Relaxed structures: TiCrCN

One point defect at a time was put into TiCrCN: C vacancy; Cr-on-Ti antisite. The perfect cell has 28 atoms. Its lattice was held, and the atoms relaxed.

A neutral C vacancy in TiCrCN (R3m), 28-atom cell, spin-polarized, not the ground state, relaxed in PBE (GPAW):
{"group": "R3", "cell": {"a": 7.952, "c": 14.34}, "sites": [["C", "9b", 0.0511, 0.2397, 0.9126], ["C", "9b", 0.1423, 0.7152, 0.2453], ["Cr", "3a", 0, 0, 0.5076], ["Cr", "9b", 0.0437, 0.2493, 0.1606], ["Cr", "9b", 0.1441, 0.7154, 0.5063], ["N", "3a", 0, 0, 0.7493], ["N", "9b", 0.0464, 0.2367, 0.4165], ["N", "9b", 0.1437, 0.7127, 0.7538], ["Ti", "3a", 0, 0, 0.9997], ["Ti", "9b", 0.0433, 0.2363, 0.6653], ["Ti", "9b", 0.1293, 0.7123, 0.0055]]}
